Relaxed structures: Nb4CrSi3

The outermost plane of Nb on both faces of a (101) film of Nb4CrSi3 was replaced by V, Hf or Ta. The film has 32 atoms in its cell. They relaxed, at the in-plane lattice that an earlier step gave it.

A (101) film of Nb4CrSi3, about 9 Å thick, relaxed in PBEsol:
32
Lattice="7.3764 0 0 -0.8085 7.332 0 0 0 21.035" pbc="T T F"
Nb 1.222 1.996 6.814
Si 6.198 1.102 6.961
Si 4.499 4.708 6.956
Nb -0.598 6.206 7.202
Nb 3.838 2.29 7.476
Cr 2.06 4.726 7.472
Si 1.758 7.21 7.514
Nb 6.671 3.563 8.009
Nb 4.102 6.744 8.533
Nb 0.356 0.757 9.228
Si 1.646 3.087 9.154
Cr 1.323 5.498 9.319
Si 5.401 1.832 9.408
Nb 4.051 4.116 9.627
Si 6.25 5.625 9.842
Nb 3.022 1.008 10.074
Nb 6.88 3.337 10.961
Si 2.844 6.053 11.193
Nb 5.851 0.229 11.408
Si 4.501 2.513 11.627
Cr 0.394 6.18 11.716
Nb 2.17 3.589 11.807
Si 0.879 1.258 11.881
Nb 4.992 4.933 12.502
Nb 3.23 0.782 13.026
Si -0.041 4.468 13.521
Nb 6.064 2.055 13.559
Cr -0.343 6.951 13.563
Nb 2.315 5.472 13.833
Si 3.704 3.244 14.074
Si 4.594 6.969 14.079
Nb 1.303 2.35 14.221

A (101) film of Nb4CrSi3, about 9 Å thick, relaxed in r2SCAN:
32
Lattice="7.3764 0 0 -0.8085 7.332 0 0 0 21.035" pbc="T T F"
Nb 1.208 2.009 6.754
Si 6.19 1.111 6.936
Si 4.49 4.705 6.916
Nb -0.599 6.217 7.162
Cr 2.053 4.735 7.44
Nb 3.833 2.291 7.46
Si 1.751 7.218 7.477
Nb 6.664 3.572 7.988
Nb 4.092 6.742 8.508
Si 1.649 3.095 9.125
Nb 0.354 0.766 9.209
Cr 1.318 5.504 9.309
Si 5.397 1.831 9.402
Nb 4.049 4.117 9.62
Si 6.252 5.633 9.833
Nb 3.022 1.007 10.082
Nb 6.88 3.339 10.953
Si 2.841 6.044 11.202
Nb 5.853 0.229 11.415
Si 4.504 2.515 11.633
Cr 0.399 6.174 11.726
Nb 2.172 3.58 11.826
Si 0.876 1.251 11.91
Nb 5.001 4.936 12.527
Nb 3.238 0.773 13.047
Nb 6.069 2.055 13.575
Si -0.034 4.459 13.558
Cr -0.336 6.943 13.595
Nb 2.315 5.461 13.873
Si 3.712 3.235 14.099
Si 4.604 6.973 14.119
Nb 1.318 2.337 14.281

A (101) film of Nb4CrSi3, about 9 Å thick, with V for the outermost Nb, relaxed in PBEsol:
32
Lattice="7.3764 0 0 -0.8085 7.332 0 0 0 20.4078" pbc="T T F"
Si 4.509 4.692 6.642
Si 6.289 1.127 6.661
V 1.261 1.877 6.766
Nb -0.573 6.201 6.903
Nb 3.84 2.28 7.146
Cr 2.072 4.713 7.169
Si 1.786 7.191 7.167
Nb 6.693 3.561 7.701
Nb 4.131 6.749 8.186
Nb 0.357 0.74 8.943
Si 1.644 3.081 8.858
Cr 1.328 5.481 9.004
Si 5.407 1.839 9.097
Nb 4.052 4.119 9.304
Si 6.252 5.608 9.534
Nb 3.028 1.008 9.717
Nb 6.874 3.338 10.691
Si 2.841 6.07 10.874
Nb 5.85 0.227 11.103
Si 4.495 2.506 11.311
Cr 0.388 6.196 11.404
Nb 2.169 3.605 11.465
Si 0.881 1.265 11.55
Nb 4.963 4.929 12.222
Nb 3.209 0.785 12.707
Si -0.069 4.486 13.24
Cr -0.355 6.965 13.239
Nb 6.062 2.066 13.262
Nb 2.29 5.476 13.505
V 1.264 2.468 13.642
Si 3.613 3.219 13.746
Si 4.584 6.985 13.766

A (101) film of Nb4CrSi3, about 9 Å thick, with V for the outermost Nb, relaxed in r2SCAN:
32
Lattice="7.3764 0 0 -0.8085 7.332 0 0 0 20.4078" pbc="T T F"
Si 6.284 1.135 6.641
Si 4.501 4.688 6.599
V 1.247 1.886 6.722
Nb -0.569 6.208 6.865
Nb 3.838 2.282 7.131
Cr 2.065 4.718 7.134
Si 1.783 7.197 7.138
Nb 6.685 3.569 7.685
Nb 4.126 6.744 8.161
Si 1.646 3.088 8.833
Nb 0.359 0.747 8.929
Cr 1.323 5.486 8.997
Si 5.406 1.835 9.092
Nb 4.05 4.117 9.294
Si 6.255 5.615 9.526
Nb 3.031 1.006 9.719
Nb 6.871 3.339 10.689
Si 2.838 6.062 10.882
Nb 5.852 0.228 11.114
Si 4.495 2.51 11.316
Cr 0.394 6.192 11.41
Nb 2.167 3.598 11.479
Si 0.879 1.257 11.575
Nb 4.967 4.934 12.247
Nb 3.217 0.777 12.723
Nb 6.064 2.064 13.276
Si -0.066 4.48 13.27
Cr -0.348 6.96 13.274
Nb 2.286 5.469 13.543
V 1.279 2.46 13.686
Si 3.618 3.211 13.767
Si 4.592 6.99 13.809

A (101) film of Nb4CrSi3, about 9 Å thick, with Hf for the outermost Nb, relaxed in PBEsol:
32
Lattice="7.3764 0 0 -0.8085 7.332 0 0 0 20.4078" pbc="T T F"
Hf 1.175 2.102 6.231
Si 4.475 4.705 6.645
Si 6.157 1.091 6.679
Nb -0.61 6.209 6.872
Nb 3.81 2.284 7.182
Cr 2.049 4.764 7.168
Si 1.712 7.271 7.202
Nb 6.65 3.57 7.701
Nb 4.056 6.738 8.228
Si 1.644 3.064 8.787
Nb 0.356 0.751 8.904
Cr 1.31 5.501 8.999
Si 5.396 1.818 9.091
Nb 4.037 4.11 9.315
Si 6.234 5.639 9.525
Nb 3.013 1.008 9.809
Nb 6.889 3.338 10.599
Si 2.859 6.039 10.883
Nb 5.865 0.235 11.093
Si 4.506 2.527 11.317
Cr 0.407 6.176 11.409
Nb 2.169 3.594 11.504
Si 0.881 1.281 11.621
Nb 5.037 4.939 12.179
Nb 3.251 0.776 12.707
Nb 6.092 2.062 13.226
Si 0.005 4.407 13.206
Cr -0.332 6.914 13.24
Nb 2.327 5.468 13.535
Si 3.745 3.255 13.729
Si 4.618 6.972 13.763
Hf 1.35 2.243 14.177

A (101) film of Nb4CrSi3, about 9 Å thick, with Hf for the outermost Nb, relaxed in r2SCAN:
32
Lattice="7.3764 0 0 -0.8085 7.332 0 0 0 20.4078" pbc="T T F"
Hf 1.163 2.092 6.194
Si 4.465 4.706 6.606
Si 6.155 1.097 6.654
Nb -0.6 6.216 6.836
Cr 2.042 4.772 7.135
Nb 3.811 2.288 7.162
Si 1.72 7.271 7.155
Nb 6.638 3.581 7.684
Nb 4.055 6.737 8.208
Si 1.641 3.073 8.76
Nb 0.354 0.754 8.888
Cr 1.305 5.505 8.987
Si 5.395 1.818 9.086
Nb 4.033 4.111 9.305
Si 6.24 5.642 9.521
Nb 3.014 1.011 9.806
Nb 6.888 3.335 10.602
Si 2.853 6.036 10.887
Nb 5.869 0.234 11.103
Si 4.507 2.528 11.322
Cr 0.412 6.173 11.421
Nb 2.171 3.591 11.519
Si 0.884 1.272 11.648
Nb 5.039 4.941 12.2
Nb 3.264 0.764 12.724
Nb 6.091 2.057 13.246
Si -0.004 4.406 13.253
Cr -0.325 6.905 13.273
Nb 2.317 5.462 13.571
Si 3.747 3.248 13.754
Si 4.628 6.971 13.802
Hf 1.362 2.254 14.214

A (101) film of Nb4CrSi3, about 9 Å thick, with Ta for the outermost Nb, relaxed in PBEsol:
32
Lattice="7.3764 0 0 -0.8085 7.332 0 0 0 20.4078" pbc="T T F"
Si 6.211 1.094 6.629
Ta 1.232 1.981 6.553
Si 4.501 4.712 6.641
Nb -0.586 6.206 6.894
Nb 3.864 2.291 7.156
Cr 2.065 4.699 7.154
Si 1.778 7.196 7.175
Nb 6.666 3.559 7.702
Nb 4.114 6.747 8.216
Nb 0.355 0.75 8.917
Si 1.639 3.091 8.861
Cr 1.321 5.496 9.002
Si 5.408 1.833 9.103
Nb 4.05 4.118 9.309
Si 6.252 5.618 9.537
Nb 3.026 1.008 9.734
Nb 6.876 3.338 10.674
Si 2.842 6.06 10.87
Nb 5.852 0.228 11.099
Si 4.494 2.512 11.305
Cr 0.396 6.181 11.406
Si 0.886 1.255 11.547
Nb 2.17 3.596 11.491
Nb 4.979 4.931 12.192
Nb 3.236 0.786 12.706
Si -0.061 4.481 13.233
Nb 6.038 2.055 13.252
Cr -0.348 6.979 13.253
Nb 2.303 5.471 13.514
Si 3.69 3.251 13.779
Si 4.592 6.965 13.767
Ta 1.293 2.364 13.855

A (101) film of Nb4CrSi3, about 9 Å thick, with Ta for the outermost Nb, relaxed in r2SCAN:
32
Lattice="7.3764 0 0 -0.8085 7.332 0 0 0 20.4078" pbc="T T F"
Ta 1.228 1.985 6.514
Si 6.215 1.103 6.604
Si 4.497 4.71 6.6
Nb -0.578 6.215 6.857
Nb 3.867 2.293 7.135
Cr 2.063 4.704 7.119
Si 1.78 7.202 7.137
Nb 6.66 3.569 7.685
Nb 4.112 6.745 8.189
Si 1.642 3.097 8.831
Nb 0.353 0.756 8.907
Cr 1.316 5.501 8.995
Si 5.406 1.833 9.099
Nb 4.048 4.119 9.299
Si 6.255 5.623 9.53
Nb 3.026 1.008 9.733
Nb 6.875 3.337 10.675
Si 2.838 6.055 10.878
Nb 5.854 0.227 11.108
Si 4.496 2.512 11.309
Cr 0.401 6.176 11.413
Nb 2.172 3.59 11.501
Si 0.883 1.248 11.577
Nb 4.982 4.933 12.219
Nb 3.242 0.776 12.723
Nb 6.034 2.053 13.272
Si -0.063 4.475 13.27
Cr -0.346 6.974 13.289
Nb 2.295 5.462 13.551
Si 3.687 3.242 13.804
Si 4.597 6.967 13.808
Ta 1.298 2.36 13.894
